Relaxed structures: UNi2Sn

Films of UNi2Sn with (110) faces were cut to different thicknesses. Each has the bulk's composition, and bare surfaces. The in-plane lattice was held at the bulk's, and all atoms relaxed.

UNi2Sn (Fm-3m), relaxed in PBEsol:
{"group": "Fm-3m", "cell": {"a": 6.379}, "sites": [["Ni", "8c", 0.25, 0.25, 0.25], ["Sn", "4b", 0, 0, 0.5], ["U", "4a", 0, 0, 0]]}

The (110) surface of UNi2Sn (Fm-3m), 4.5 Å film, spin-polarized, relaxed in PBEsol:
8
Lattice="4.5104 0 0 0 6.3786 0 0 0 15.2554" pbc="T T F"
Sn 2.255 0 6.171
U 2.255 3.189 6.443
Ni 0 1.771 6.911
Ni 0 4.607 6.911
Ni 2.255 1.418 8.344
Ni 2.255 4.961 8.344
U 0 0 8.812
Sn 0 3.189 9.084

The (110) surface of UNi2Sn (Fm-3m), 6.8 Å film, spin-polarized, relaxed in PBEsol:
12
Lattice="4.5104 0 0 0 6.3786 0 0 0 17.5108" pbc="T T F"
Sn 2.255 0 6.439
U 2.255 3.189 6.517
Ni 0 1.441 6.694
Ni 0 4.937 6.694
U 0 0 8.755
Ni 2.255 1.655 8.755
Sn 0 3.189 8.755
Ni 2.255 4.724 8.755
Ni 0 1.441 10.817
Ni 0 4.937 10.817
U 2.255 3.189 10.994
Sn 2.255 0 11.071

The (110) surface of UNi2Sn (Fm-3m), 9.0 Å film, spin-polarized, relaxed in PBEsol:
16
Lattice="4.5104 0 0 0 6.3786 0 0 0 19.7662" pbc="T T F"
Sn 2.255 0 6.33
U 2.255 3.189 6.394
Ni 0 1.5 6.781
Ni 0 4.878 6.781
Ni 2.255 1.642 8.492
Ni 2.255 4.737 8.492
U 0 0 8.848
Sn 0 3.189 8.801
U 2.255 3.189 10.918
Sn 2.255 0 10.965
Ni 0 1.548 11.274
Ni 0 4.831 11.274
Ni 2.255 1.689 12.985
Ni 2.255 4.69 12.985
U 0 0 13.372
Sn 0 3.189 13.436
